Relaxed structures: Cs4Au7Sn2

In Cs4Au7Sn2, a fraction x of the Cs atoms was replaced by Rb. Every composition used one cell of 13 atoms with 4 of these sites, and the atoms and the lattice relaxed.

Rb4Au7Sn2 (R-3m), relaxed in PBEsol (VASP):
{"group": "R-3m", "cell": {"a": 6.806, "c": 28.937}, "sites": [["Au", "3a", 0, 0, 0], ["Au", "18h", 0.064, 0.532, 0.7441], ["Rb", "6c", 0, 0, 0.1879], ["Rb", "6c", 0, 0, 0.3162], ["Sn", "6c", 0, 0, 0.4502]]}
